Relaxed structures from a DFT study of Au on Zr's site in ZrO2 (P21/c)

They can include metastable forms and reference structures, such as a clean host or a free molecule. Learned potentials proposed many of the starting structures, and made any amorphous part.

A periodic cell (AuO96Zr47, charge -2, atomic moments summing to 0.9 μB), relaxed in r2SCAN:
144
Lattice="-4.2916 10.4506 -5.2504 -4.2916 -10.4506 -5.2504 -6.8758 0 10.5295" pbc="T T T"
O -8.9 -1.484 -7.702
O -6.928 -4.377 -7.057
Zr -10.278 -0.2 -6.809
O -6.927 0.851 -6.835
Zr -8.12 -2.844 -6.359
Zr -8.113 2.345 -6.375
O -6.361 -1.8 -6.085
O -6.367 3.487 -6.072
O -4.623 -9.119 -5.453
O -4.524 -3.952 -5.366
O -4.528 6.451 -5.367
O -9.689 1.25 -5.298
O -4.515 1.274 -5.348
O -9.183 -1.272 -5.11
O -7.359 -3.488 -4.405
O -7.373 6.963 -4.423
O -7.395 1.802 -4.349
Zr -5.624 -2.397 -4.155
Zr -5.574 -7.669 -4.108
Zr -10.764 -2.383 -4.149
Zr -5.633 2.827 -4.15
Zr -5.636 8.053 -4.112
Zr -8.521 -5.021 -3.717
Zr -3.376 -5.001 -3.728
Zr -8.539 0.227 -3.714
Zr -3.4 0.219 -3.736
Zr -8.536 5.437 -3.725
Zr -3.383 5.431 -3.732
O -6.797 -0.857 -3.452
O -6.792 -6.113 -3.434
O -11.95 -0.868 -3.417
O -6.799 4.367 -3.439
O -4.968 6.499 -2.752
O -10.103 -3.885 -2.732
O -4.963 -3.877 -2.741
O -10.117 1.344 -2.698
O -4.971 1.336 -2.736
O -5.145 -8.999 -2.6
O -4.428 -6.537 -2.518
O -9.629 -1.349 -2.496
O -4.482 -1.346 -2.511
O -9.622 3.877 -2.5
O -4.476 3.857 -2.509
O -7.782 -4.373 -1.792
O -2.632 -4.343 -1.801
O -7.799 0.845 -1.768
O -12.913 0.896 -1.781
O -2.647 0.863 -1.817
O -7.788 6.087 -1.787
Zr -6.035 -5.464 -1.526
Zr -11.204 -0.227 -1.499
Zr -6.049 -0.219 -1.52
Zr -6.047 5 -1.523
Zr -8.961 -2.843 -1.098
Zr -3.828 -2.834 -1.098
Zr -8.972 2.386 -1.08
Zr -3.805 2.391 -1.09
Zr -8.942 7.635 -1.086
O -7.23 -6.976 -0.806
O -12.376 -1.768 -0.812
O -7.229 -1.758 -0.822
O -2.143 -1.722 -0.816
O -7.233 3.465 -0.817
O -2.09 3.484 -0.818
O -7.235 8.718 -0.794
O -10.525 -3.974 -0.103
O -5.405 -3.964 -0.111
O -10.556 1.266 -0.077
O -5.399 1.266 -0.11
O -10.533 6.507 -0.095
O -5.394 6.485 -0.108
O -10.052 -6.5 0.137
O -4.914 -6.491 0.12
O -10.042 -1.275 0.123
O -4.923 -1.267 0.121
O -10.03 3.974 0.127
O -4.911 3.954 0.118
O -8.213 -8.7 0.842
O -13.367 -3.483 0.846
O -8.217 -3.48 0.834
O -8.227 1.744 0.845
O -3.081 1.755 0.835
O -8.211 6.973 0.844
Au -14.257 0.141 0.935
O -13.416 2.025 0.93
Zr -6.466 -7.627 1.115
Zr -11.608 -2.412 1.126
Zr -6.482 -2.395 1.112
Zr -6.483 2.824 1.109
Zr -11.616 2.862 1.136
Zr -9.386 -5.014 1.546
Zr -4.245 0.222 1.536
Zr -9.388 5.449 1.545
Zr -9.42 0.209 1.559
O -7.647 -6.084 1.813
O -12.659 -0.853 1.826
O -7.661 -0.863 1.811
O -2.547 -0.872 1.802
O -7.653 4.356 1.814
O -12.751 4.457 1.804
O -10.965 -3.896 2.534
O -5.811 -3.88 2.519
O -5.838 1.345 2.519
O -10.953 6.585 2.536
O -10.969 1.365 2.551
O -5.347 -1.351 2.75
O -10.478 9.113 2.747
O -10.476 -6.572 2.768
O -10.433 -1.36 2.767
O -10.472 3.892 2.773
O -5.332 3.869 2.752
O -8.635 -4.345 3.462
O -3.532 0.831 3.472
O -8.642 0.866 3.469
O -8.635 6.07 3.469
Zr -6.894 -5.428 3.739
Zr -12.14 -0.197 3.75
Zr -6.907 -0.218 3.74
Zr -6.9 4.994 3.741
Zr -12.073 -5.454 3.764
Zr -12.073 5.001 3.761
Zr -9.808 -8.026 4.188
Zr -9.832 -2.82 4.172
Zr -9.832 2.388 4.181
Zr -4.659 2.377 4.158
Zr -9.833 7.602 4.167
O -8.056 -6.95 4.424
O -8.082 -1.741 4.449
O -8.081 3.47 4.449
O -6.242 1.267 5.15
O -11.024 9.02 5.302
O -10.924 -6.466 5.382
O -10.932 -1.263 5.392
O -5.76 -1.261 5.38
O -10.903 3.94 5.397
O -9.079 -3.453 6.099
O -9.061 1.732 6.096
Zr -7.334 -2.389 6.367
Zr -7.332 2.823 6.377
Zr -5.097 0.222 6.796
O -8.527 -0.867 7.074
O -8.513 4.347 7.08
O -6.661 1.339 7.766
Zr -7.794 -0.236 8.989

A periodic cell (AuO96Zr47, atomic moments summing to 0.9 μB), relaxed in r2SCAN:
144
Lattice="-4.2916 10.4506 -5.2504 -4.2916 -10.4506 -5.2504 -6.8758 0 10.5295" pbc="T T T"
Au -7.587 0.084 -8.731
O -9.209 1.249 -8.053
O -8.853 -1.459 -7.678
O -6.917 -4.345 -7.064
O -6.863 0.91 -7.058
Zr -10.375 -0.243 -6.751
Zr -8.125 2.424 -6.355
Zr -8.102 -2.87 -6.313
O -6.381 -1.717 -6.066
O -6.384 3.487 -6.068
O -4.67 -9.009 -5.549
O -4.534 -3.938 -5.37
O -9.683 1.274 -5.39
O -4.529 1.268 -5.363
O -4.526 6.53 -5.357
O -9.216 -1.272 -5.1
O -7.351 1.724 -4.46
O -7.346 -3.49 -4.405
O -7.358 6.97 -4.418
Zr -5.596 -7.652 -4.195
Zr -10.78 -2.405 -4.12
Zr -5.618 -2.395 -4.14
Zr -5.63 2.834 -4.145
Zr -5.631 8.073 -4.128
Zr -8.532 -5.028 -3.708
Zr -3.388 -5.004 -3.729
Zr -8.539 0.212 -3.721
Zr -3.381 0.226 -3.716
Zr -8.547 5.448 -3.715
Zr -3.392 5.448 -3.722
O -6.807 -6.11 -3.436
O -11.958 -0.884 -3.419
O -6.805 -0.874 -3.434
O -6.825 4.341 -3.434
O -10.113 -3.888 -2.716
O -4.957 -3.885 -2.734
O -10.113 1.337 -2.739
O -4.979 1.345 -2.741
O -4.974 6.534 -2.732
O -4.493 -6.604 -2.52
O -9.629 -1.349 -2.489
O -4.476 -1.347 -2.506
O -9.635 3.875 -2.499
O -4.489 3.877 -2.51
O -7.788 -4.364 -1.789
O -2.64 -4.357 -1.792
O -12.934 0.866 -1.801
O -7.79 0.868 -1.801
O -2.666 0.872 -1.813
O -7.794 6.093 -1.794
Zr -6.059 -5.449 -1.529
Zr -11.211 -0.221 -1.505
Zr -6.055 -0.219 -1.516
Zr -6.062 5.003 -1.515
Zr -8.963 -2.832 -1.087
Zr -3.804 -2.824 -1.087
Zr -8.977 2.389 -1.087
Zr -3.828 2.401 -1.093
Zr -8.986 7.608 -1.077
O -7.241 -6.963 -0.801
O -12.375 -1.76 -0.8
O -7.233 -1.748 -0.807
O -2.05 -1.739 -0.804
O -7.248 3.478 -0.806
O -2.136 3.538 -0.807
O -7.258 8.702 -0.785
O -10.547 -3.962 -0.093
O -5.388 -3.959 -0.107
O -10.545 1.261 -0.097
O -5.403 1.269 -0.108
O -10.555 6.485 -0.087
O -5.391 6.482 -0.092
O -10.062 -6.494 0.127
O -4.906 -6.498 0.115
O -10.051 -1.277 0.133
O -4.909 -1.268 0.125
O -10.066 3.947 0.14
O -4.924 3.952 0.125
O -8.211 -8.72 0.821
O -8.218 -3.49 0.839
O -8.219 1.736 0.833
O -3.071 1.739 0.818
O -13.408 1.78 0.83
O -8.225 6.954 0.842
O -13.378 -3.458 0.86
Zr -6.488 -7.625 1.11
Zr -11.611 -2.438 1.098
Zr -6.483 -2.399 1.117
Zr -11.668 2.815 1.131
Zr -6.494 2.83 1.115
Zr -9.393 -5.024 1.547
Zr -9.399 0.216 1.535
Zr -4.255 0.222 1.531
Zr -9.417 5.439 1.548
O -7.67 -6.113 1.833
O -7.668 -0.875 1.823
O -2.546 -0.888 1.837
O -12.715 -0.85 1.823
O -12.818 4.373 1.845
O -7.678 4.354 1.829
O -10.964 -3.893 2.532
O -5.831 -3.887 2.529
O -10.965 1.338 2.541
O -5.826 1.342 2.52
O -10.979 6.576 2.545
O -10.505 -6.578 2.756
O -10.484 -1.362 2.765
O -5.347 -1.35 2.762
O -10.501 3.881 2.771
O -5.347 3.879 2.752
O -10.501 9.112 2.799
O -3.49 0.883 3.445
O -8.647 -4.371 3.471
O -8.654 0.864 3.466
O -8.661 6.104 3.478
Zr -6.918 -0.223 3.746
Zr -6.921 5.007 3.738
Zr -6.917 -5.464 3.761
Zr -12.066 -5.447 3.755
Zr -11.985 -0.244 3.788
Zr -12.067 5.021 3.758
Zr -9.854 -8.087 4.173
Zr -9.814 -2.853 4.178
Zr -9.828 2.4 4.17
Zr -4.682 2.394 4.158
Zr -9.828 7.638 4.185
O -8.097 3.481 4.447
O -8.109 -6.968 4.474
O -8.097 -1.748 4.461
O -6.249 1.267 5.136
O -10.933 -6.452 5.386
O -10.906 -1.272 5.397
O -5.78 -1.278 5.397
O -10.937 3.969 5.393
O -10.935 9.326 5.481
O -9.081 -3.483 6.104
O -9.085 1.752 6.094
Zr -7.353 -2.384 6.398
Zr -7.343 2.831 6.371
Zr -5.103 0.213 6.785
O -8.529 -0.86 7.089
O -8.534 4.357 7.079
O -6.667 1.325 7.728
Zr -7.776 -0.158 9.029

A periodic cell (AuO48Zr23, charge -3), relaxed in r2SCAN:
72
Lattice="6.0144 -5.2253 -5.2696 6.0144 5.2253 -5.2696 3.4302 0 10.5104" pbc="T T T"
O 8.501 0.807 -7.072
Zr 10.341 -0.216 -6.843
Zr 7.368 2.355 -6.386
Zr 7.352 -2.85 -6.319
O 9.092 -1.7 -6.078
O 10.971 1.212 -5.339
O 6.159 3.791 -5.264
O 6.267 -1.239 -5.152
O 11.451 -1.277 -5.126
O 8.124 1.714 -4.481
O 8.063 -3.265 -4.389
Zr 9.845 -2.36 -4.176
Zr 9.899 2.789 -4.156
Zr 4.735 -2.46 -4.126
Zr 6.933 0.213 -3.758
Zr 12.086 0.217 -3.721
O 8.698 -0.82 -3.444
O 5.364 1.269 -2.777
O 10.496 1.332 -2.732
O 5.166 -3.788 -2.619
O 5.901 -1.336 -2.528
O 10.984 -1.347 -2.512
O 5.697 3.732 -2.458
O 2.623 0.948 -1.882
O 7.689 0.885 -1.814
O 12.788 0.854 -1.804
O 7.713 -4.348 -1.613
Zr 4.281 -0.247 -1.556
Zr 9.401 -0.221 -1.518
Zr 14.58 -0.19 -1.51
Zr 6.496 -2.898 -1.148
Zr 6.479 2.384 -1.107
O 3.115 -1.793 -0.843
O 8.234 -1.734 -0.813
O 8.185 3.472 -0.741
O 4.911 1.261 -0.124
O 10.046 1.272 -0.115
O 5.412 -1.27 0.1
O 10.553 -1.262 0.116
Au 1.401 0.052 0.654
O 7.234 1.734 0.845
O 12.35 1.765 0.838
O 7.22 -3.438 0.896
Zr 8.981 -2.412 1.097
Zr 8.968 2.834 1.115
Zr 6.052 0.198 1.531
Zr 11.211 0.216 1.521
O 7.822 -0.854 1.797
O 12.916 -0.879 1.772
O 7.811 4.366 1.846
O 2.757 -1.12 2.01
O 9.682 -3.929 2.472
O 4.475 1.329 2.497
O 9.629 1.34 2.506
O 5.113 -1.361 2.747
O 10.1 -1.38 2.742
O 10.162 3.876 2.721
O 6.832 0.909 3.419
Zr 3.319 -0.234 3.729
Zr 8.536 -0.239 3.74
Zr 5.641 -2.815 4.174
Zr 5.635 2.386 4.15
O 7.275 -1.626 4.484
O 7.296 3.532 4.451
O 8.903 -3.69 4.905
O 9.205 1.241 5.123
O 4.089 1.285 5.154
O 4.505 -1.267 5.372
O 6.42 1.706 6.036
Zr 8.113 2.836 6.377
Zr 5.229 0.207 6.769
O 6.944 -0.901 7.082

A periodic cell (AuO48Zr23, charge +1), relaxed in HSE06:
72
Lattice="6.0144 -5.2253 -5.2696 6.0144 5.2253 -5.2696 3.4302 0 10.5104" pbc="T T T"
O 8.548 0.883 -7.074
Zr 10.2 -0.269 -6.757
Zr 7.285 -2.873 -6.38
Zr 7.374 2.407 -6.372
O 9.026 -1.783 -5.991
O 10.925 1.267 -5.438
O 11.356 -1.304 -5.148
O 6.232 -1.21 -5.149
O 6.253 4.171 -5.039
O 8.104 1.742 -4.453
O 7.978 -3.641 -4.401
Zr 9.842 2.78 -4.2
Zr 9.791 -2.446 -4.13
Zr 12.081 0.192 -3.77
Zr 6.917 0.229 -3.73
O 8.619 -0.916 -3.433
O 5.425 -3.983 -2.849
O 10.496 1.313 -2.796
O 5.363 1.383 -2.733
O 5.794 -1.364 -2.519
O 10.96 -1.371 -2.532
O 5.926 3.911 -2.497
O 12.803 0.883 -1.884
O 7.712 -4.338 -1.842
O 2.522 0.887 -1.832
O 7.684 0.863 -1.825
Zr 4.224 -0.214 -1.535
Zr 9.413 -0.228 -1.547
Zr 14.555 -0.147 -1.545
Zr 6.475 -2.779 -1.105
Zr 6.532 2.356 -1.059
O 3.074 -1.744 -0.801
O 8.214 -1.745 -0.82
O 8.223 3.511 -0.797
O 4.927 1.247 -0.1
O 10.079 1.26 -0.14
O 5.403 -1.296 0.11
O 10.544 -1.274 0.107
O 7.254 -3.527 0.745
O 7.269 1.706 0.797
O 12.411 1.697 0.781
Zr 8.969 -2.399 1.08
Zr 8.977 2.838 1.116
Zr 6.062 0.206 1.524
Zr 11.213 0.207 1.514
O 2.681 -0.875 1.835
O 7.769 -0.91 1.827
Au 0.986 0.089 1.8
O 7.772 4.329 1.821
O 12.927 -0.933 1.89
O 9.664 -3.9 2.43
O 4.495 1.315 2.518
O 9.67 1.334 2.491
O 4.937 -1.367 2.744
O 10.092 -1.357 2.738
O 10.097 3.88 2.778
O 6.834 0.908 3.402
Zr 8.538 -0.209 3.72
Zr 3.481 -0.252 3.78
Zr 5.638 -2.859 4.16
Zr 5.662 2.401 4.152
O 7.287 -1.661 4.466
O 7.397 3.52 4.468
O 9.042 -3.754 4.911
O 4.093 1.26 5.113
O 9.225 1.34 5.124
O 4.533 -1.28 5.397
O 6.416 1.737 6.043
Zr 8.127 -2.407 6.293
Zr 8.12 2.86 6.338
Zr 5.239 0.222 6.78
O 6.924 -0.892 7.087

A periodic cell (AuO48Zr23, net moment 1 μB), relaxed in HSE06:
72
Lattice="6.0144 -5.2253 -5.2696 6.0144 5.2253 -5.2696 3.4302 0 10.5104" pbc="T T T"
O 8.538 0.9 -7.087
Zr 10.226 -0.262 -6.78
Zr 7.324 -2.861 -6.373
Zr 7.358 2.408 -6.364
O 9.049 -1.735 -6.038
O 10.932 1.269 -5.43
O 6.234 -1.213 -5.151
O 11.382 -1.28 -5.121
O 6.246 4.113 -5.039
O 8.066 -3.464 -4.473
O 8.102 1.752 -4.446
Zr 9.8 -2.416 -4.153
Zr 9.852 2.789 -4.198
Zr 12.078 0.196 -3.754
Zr 6.919 0.222 -3.738
O 8.645 -0.874 -3.434
O 5.403 -3.991 -2.83
O 5.351 1.292 -2.757
O 10.501 1.326 -2.783
O 5.809 -1.396 -2.527
O 10.97 -1.353 -2.505
O 5.734 3.76 -2.427
O 12.812 0.881 -1.866
O 7.738 -4.325 -1.839
O 2.538 0.877 -1.836
O 7.676 0.862 -1.819
Zr 4.241 -0.234 -1.548
Zr 9.407 -0.225 -1.539
Zr 14.564 -0.158 -1.526
Zr 6.484 -2.811 -1.115
Zr 6.493 2.346 -1.071
O 3.07 -1.747 -0.799
O 8.213 -1.746 -0.82
O 8.207 3.506 -0.811
O 4.924 1.244 -0.11
O 10.073 1.268 -0.138
O 5.406 -1.291 0.103
O 10.536 -1.274 0.113
O 7.254 -3.522 0.759
O 7.258 1.717 0.814
O 12.407 1.708 0.777
Zr 8.971 -2.4 1.087
Zr 8.964 2.841 1.112
Zr 6.061 0.208 1.527
Zr 11.203 0.219 1.519
O 2.716 -0.868 1.819
O 7.771 -0.904 1.823
O 12.894 -0.909 1.844
Au 0.992 0.082 1.794
O 7.78 4.339 1.827
O 9.67 -3.901 2.433
O 4.502 1.329 2.512
O 9.646 1.346 2.494
O 4.957 -1.361 2.746
O 10.088 -1.346 2.737
O 10.102 3.885 2.775
O 6.827 0.898 3.414
Zr 8.539 -0.211 3.725
Zr 3.469 -0.251 3.767
Zr 5.643 -2.852 4.16
Zr 5.66 2.403 4.154
O 7.299 -1.673 4.462
O 7.39 3.511 4.469
O 9.072 -3.772 4.927
O 4.087 1.259 5.112
O 9.221 1.327 5.125
O 4.525 -1.281 5.392
O 6.406 1.73 6.05
Zr 8.142 -2.427 6.298
Zr 8.111 2.851 6.371
Zr 5.234 0.214 6.779
O 6.92 -0.915 7.085

A periodic cell (AuO48Zr23, charge -1), relaxed in HSE06:
72
Lattice="6.0144 -5.2253 -5.2696 6.0144 5.2253 -5.2696 3.4302 0 10.5104" pbc="T T T"
O 8.503 0.822 -7.09
Zr 10.344 -0.189 -6.862
Zr 7.409 -2.761 -6.409
Zr 7.367 2.343 -6.394
O 9.101 -1.716 -6.082
O 10.932 1.266 -5.344
O 6.251 -1.291 -5.166
O 6.224 3.838 -5.17
O 11.44 -1.248 -5.143
O 8.105 1.757 -4.457
O 8.087 -3.313 -4.376
Zr 9.889 -2.348 -4.172
Zr 9.854 2.821 -4.199
Zr 4.706 -2.431 -4.112
Zr 6.933 0.2 -3.757
Zr 12.072 0.246 -3.749
O 8.702 -0.825 -3.468
O 5.352 1.268 -2.782
O 10.514 1.357 -2.75
O 5.167 -3.774 -2.636
O 5.869 -1.329 -2.543
O 10.994 -1.332 -2.519
O 5.682 3.728 -2.454
O 2.558 0.899 -1.826
O 7.673 0.863 -1.837
O 12.836 0.865 -1.826
O 7.666 -4.36 -1.63
Zr 14.527 -0.261 -1.6
Zr 4.274 -0.239 -1.552
Zr 9.4 -0.218 -1.542
Zr 6.488 -2.871 -1.146
Zr 6.481 2.379 -1.125
O 8.237 3.437 -0.863
O 3.068 -1.76 -0.841
O 8.232 -1.733 -0.831
O 4.908 1.272 -0.129
O 10.07 1.269 -0.139
O 5.388 -1.255 0.091
O 10.548 -1.269 0.101
Au 1.222 0.162 0.8
O 7.23 1.743 0.819
O 12.387 1.742 0.786
O 7.21 -3.424 0.866
Zr 8.958 -2.393 1.075
Zr 8.973 2.816 1.059
Zr 6.041 0.21 1.522
Zr 11.216 0.219 1.499
O 2.702 -0.77 1.709
O 7.788 -0.856 1.8
O 12.916 -0.884 1.771
O 7.801 4.363 1.776
O 9.662 -3.882 2.479
O 9.63 1.34 2.478
O 4.498 1.375 2.504
O 4.929 -1.346 2.717
O 10.103 -1.344 2.723
O 10.114 3.867 2.725
O 6.797 0.85 3.443
Zr 3.303 -0.171 3.708
Zr 8.526 -0.233 3.719
Zr 5.62 -2.812 4.149
Zr 5.625 2.384 4.157
O 7.372 -1.774 4.423
O 7.363 3.463 4.425
O 9.256 -3.997 5.09
O 9.223 1.237 5.112
O 4.065 1.27 5.137
O 4.525 -1.266 5.367
O 6.383 1.72 6.06
Zr 8.107 2.818 6.392
Zr 5.196 0.21 6.776
O 6.928 -0.901 7.07

A periodic cell (AuO48Zr23, charge -2, net moment 1 μB), relaxed in HSE06:
72
Lattice="6.0144 -5.2253 -5.2696 6.0144 5.2253 -5.2696 3.4302 0 10.5104" pbc="T T T"
O 8.502 0.823 -7.09
Zr 10.343 -0.197 -6.87
Zr 7.396 -2.791 -6.375
Zr 7.359 2.362 -6.392
O 9.113 -1.714 -6.115
O 10.949 1.248 -5.351
O 6.159 3.799 -5.26
O 6.255 -1.266 -5.169
O 11.444 -1.253 -5.153
O 8.098 1.766 -4.462
O 8.078 -3.224 -4.401
Zr 9.858 -2.351 -4.19
Zr 9.87 2.816 -4.186
Zr 4.732 -2.455 -4.14
Zr 6.932 0.208 -3.764
Zr 12.076 0.237 -3.751
O 8.714 -0.785 -3.479
O 5.352 1.27 -2.791
O 10.509 1.354 -2.75
O 5.171 -3.773 -2.632
O 5.879 -1.335 -2.55
O 10.981 -1.331 -2.526
O 5.686 3.726 -2.468
O 2.562 0.89 -1.834
O 7.669 0.864 -1.832
O 12.822 0.862 -1.836
O 7.686 -4.368 -1.607
Zr 4.274 -0.247 -1.565
Zr 14.543 -0.239 -1.58
Zr 9.397 -0.214 -1.546
Zr 6.498 -2.884 -1.151
Zr 6.474 2.382 -1.129
O 3.08 -1.765 -0.843
O 8.239 -1.739 -0.841
O 8.232 3.43 -0.848
O 4.91 1.263 -0.137
O 10.069 1.269 -0.139
O 5.399 -1.264 0.084
O 10.544 -1.266 0.1
O 7.229 1.743 0.818
O 12.38 1.748 0.793
O 7.212 -3.421 0.872
Au 1.216 0.131 0.884
Zr 8.967 -2.399 1.073
Zr 8.969 2.821 1.061
Zr 6.045 0.207 1.52
Zr 11.22 0.219 1.504
O 2.8 -0.86 1.798
O 12.921 -0.874 1.755
O 7.805 -0.849 1.785
O 7.803 4.366 1.778
O 9.674 -3.895 2.46
O 9.633 1.345 2.479
O 4.499 1.366 2.493
O 5.027 -1.356 2.736
O 10.103 -1.355 2.725
O 10.125 3.872 2.702
O 6.812 0.868 3.427
Zr 3.32 -0.198 3.706
Zr 8.531 -0.238 3.716
Zr 5.637 -2.819 4.149
Zr 5.622 2.386 4.142
O 7.355 -1.74 4.427
O 7.309 3.494 4.413
O 9.135 -3.903 5.016
O 9.218 1.225 5.106
O 4.077 1.272 5.134
O 4.519 -1.265 5.36
O 6.394 1.716 6.044
Zr 8.111 2.829 6.361
Zr 5.214 0.207 6.767
O 6.938 -0.906 7.062

A periodic cell (AuO48Zr23, charge -3), relaxed in HSE06:
72
Lattice="6.0144 -5.2253 -5.2696 6.0144 5.2253 -5.2696 3.4302 0 10.5104" pbc="T T T"
O 8.511 0.883 -7.184
Zr 10.308 -0.163 -6.887
Zr 7.35 -2.802 -6.419
Zr 7.337 2.402 -6.412
O 9.072 -1.642 -6.125
O 10.967 1.262 -5.368
O 6.188 3.854 -5.312
O 6.249 -1.229 -5.195
O 11.424 -1.227 -5.147
O 8.167 1.608 -4.626
O 8.068 -3.242 -4.542
Zr 9.852 -2.309 -4.236
Zr 9.855 2.791 -4.223
Zr 6.925 0.23 -3.797
Zr 12.102 0.248 -3.736
O 8.674 -0.84 -3.446
O 8.467 3.622 -3.037
O 5.382 1.305 -2.834
O 10.528 1.37 -2.776
O 5.196 -3.75 -2.65
O 5.891 -1.31 -2.559
O 10.977 -1.293 -2.531
O 5.643 3.767 -2.465
O 2.567 0.91 -1.873
O 7.714 0.943 -1.881
O 12.82 0.909 -1.834
O 7.737 -4.284 -1.588
Zr 4.279 -0.216 -1.593
Zr 9.4 -0.193 -1.556
Zr 14.597 -0.186 -1.526
Zr 6.486 -2.852 -1.156
Zr 6.523 2.445 -1.167
O 3.093 -1.765 -0.875
O 8.21 -1.674 -0.821
O 8.134 3.612 -0.62
O 4.952 1.319 -0.2
O 10.067 1.313 -0.164
O 5.375 -1.226 0.072
O 10.531 -1.238 0.082
O 12.392 1.778 0.746
O 7.261 1.74 0.788
O 7.217 -3.403 0.872
Zr 8.966 -2.367 1.059
Zr 8.97 2.876 1.106
Au 2.079 0.056 1.184
Zr 6.048 0.259 1.484
Zr 11.224 0.261 1.474
O 12.913 -0.84 1.725
O 7.783 -0.839 1.784
O 7.788 4.368 1.872
O 9.692 -3.874 2.416
O 4.518 1.416 2.456
O 9.623 1.37 2.476
O 4.972 -1.279 2.68
O 10.084 -1.322 2.695
O 10.154 3.913 2.665
O 6.825 0.929 3.392
Zr 3.307 -0.236 3.719
Zr 8.525 -0.203 3.696
Zr 5.644 -2.786 4.119
Zr 5.634 2.42 4.131
O 7.315 -1.661 4.408
O 7.284 3.573 4.433
O 9.105 -3.795 4.933
O 4.095 1.288 5.111
O 9.201 1.264 5.084
O 4.521 -1.249 5.33
O 6.42 1.748 6.016
Zr 8.194 -2.464 6.33
Zr 8.154 2.901 6.313
Zr 5.249 0.237 6.731
O 6.963 -0.881 7.037

A periodic cell (AuO48Zr23, charge +1), relaxed in DD-RSH-CAM:
72
Lattice="6.0144 -5.2253 -5.2696 6.0144 5.2253 -5.2696 3.4302 0 10.5104" pbc="T T T"
O 8.567 0.9 -7.103
Zr 10.197 -0.271 -6.752
Zr 7.288 -2.874 -6.384
Zr 7.383 2.399 -6.379
O 9.013 -1.768 -5.967
O 10.939 1.27 -5.449
O 11.341 -1.304 -5.133
O 6.214 -1.205 -5.138
O 6.237 4.172 -5.019
O 8.126 1.71 -4.485
O 7.982 -3.668 -4.414
Zr 9.838 2.781 -4.197
Zr 9.792 -2.441 -4.125
Zr 12.088 0.196 -3.77
Zr 6.923 0.232 -3.733
O 8.604 -0.942 -3.405
O 5.437 -3.976 -2.862
O 10.512 1.309 -2.81
O 5.381 1.383 -2.747
O 5.779 -1.358 -2.505
O 10.946 -1.37 -2.518
O 5.918 3.93 -2.479
O 7.719 -4.324 -1.867
O 2.536 0.908 -1.854
O 7.704 0.891 -1.853
O 12.823 0.91 -1.912
Zr 4.218 -0.219 -1.533
Zr 9.408 -0.232 -1.544
Zr 14.552 -0.149 -1.538
Zr 6.475 -2.779 -1.106
Zr 6.537 2.351 -1.062
O 3.061 -1.724 -0.776
O 8.195 -1.721 -0.793
O 8.206 3.532 -0.771
O 10.097 1.261 -0.155
O 4.943 1.247 -0.113
O 5.39 -1.304 0.122
O 10.527 -1.278 0.121
O 7.269 -3.548 0.719
O 7.286 1.682 0.77
O 12.427 1.676 0.753
Zr 8.963 -2.397 1.083
Zr 8.972 2.841 1.119
Zr 6.067 0.208 1.521
Zr 11.22 0.207 1.507
Au 0.983 0.095 1.801
O 7.756 4.305 1.85
O 12.919 -0.956 1.915
O 2.655 -0.9 1.861
O 7.752 -0.933 1.854
O 9.679 -3.901 2.417
O 4.509 1.31 2.504
O 9.688 1.329 2.475
O 4.922 -1.367 2.758
O 10.077 -1.356 2.75
O 10.081 3.878 2.793
O 6.853 0.933 3.375
Zr 8.534 -0.211 3.722
Zr 3.474 -0.256 3.782
Zr 5.643 -2.862 4.156
Zr 5.667 2.397 4.151
O 7.274 -1.641 4.491
O 7.375 3.548 4.497
O 9.048 -3.74 4.89
O 4.11 1.26 5.098
O 9.24 1.349 5.111
O 4.514 -1.28 5.408
O 6.435 1.714 6.018
Zr 8.127 -2.405 6.292
Zr 8.118 2.865 6.339
Zr 5.244 0.225 6.776
O 6.906 -0.917 7.112

A periodic cell (AuO48Zr23, net moment 1 μB), relaxed in DD-RSH-CAM:
72
Lattice="6.0144 -5.2253 -5.2696 6.0144 5.2253 -5.2696 3.4302 0 10.5104" pbc="T T T"
O 8.554 0.922 -7.121
Zr 10.218 -0.265 -6.774
Zr 7.327 -2.859 -6.386
Zr 7.372 2.403 -6.371
O 9.03 -1.708 -5.999
O 10.949 1.272 -5.443
O 11.362 -1.282 -5.097
O 6.215 -1.208 -5.138
O 6.223 4.122 -5.011
O 8.085 -3.484 -4.504
O 8.129 1.713 -4.483
Zr 9.846 2.793 -4.199
Zr 9.808 -2.409 -4.14
Zr 12.088 0.201 -3.755
Zr 6.93 0.225 -3.743
O 8.629 -0.908 -3.399
O 5.419 -3.996 -2.847
O 5.369 1.279 -2.775
O 10.52 1.324 -2.8
O 5.793 -1.396 -2.513
O 10.957 -1.35 -2.486
O 5.697 3.746 -2.396
O 7.75 -4.301 -1.881
O 2.554 0.905 -1.866
O 7.698 0.893 -1.851
O 12.835 0.914 -1.895
Zr 4.233 -0.239 -1.548
Zr 9.402 -0.227 -1.534
Zr 14.561 -0.161 -1.517
Zr 6.485 -2.812 -1.117
Zr 6.499 2.34 -1.076
O 3.057 -1.723 -0.775
O 8.192 -1.719 -0.791
O 8.189 3.535 -0.783
O 10.093 1.269 -0.154
O 4.941 1.245 -0.126
O 5.393 -1.297 0.117
O 10.515 -1.276 0.129
O 7.273 -3.549 0.729
O 12.427 1.68 0.746
O 7.276 1.69 0.787
Zr 8.963 -2.396 1.088
Zr 8.956 2.846 1.113
Zr 6.065 0.213 1.522
Zr 11.21 0.221 1.512
O 2.688 -0.901 1.849
Au 0.999 0.081 1.794
O 7.751 -0.931 1.854
O 12.874 -0.938 1.874
O 7.762 4.311 1.861
O 9.687 -3.901 2.415
O 4.519 1.325 2.498
O 9.663 1.343 2.476
O 4.945 -1.359 2.763
O 10.07 -1.343 2.75
O 10.084 3.885 2.794
O 6.847 0.927 3.386
Zr 8.533 -0.21 3.728
Zr 3.46 -0.254 3.766
Zr 5.648 -2.856 4.158
Zr 5.666 2.4 4.154
O 7.286 -1.65 4.491
O 7.368 3.544 4.503
O 9.081 -3.75 4.899
O 4.106 1.26 5.095
O 9.239 1.337 5.109
O 4.504 -1.28 5.404
O 6.424 1.704 6.023
Zr 8.142 -2.429 6.301
Zr 8.107 2.857 6.376
Zr 5.241 0.216 6.776
O 6.902 -0.943 7.111
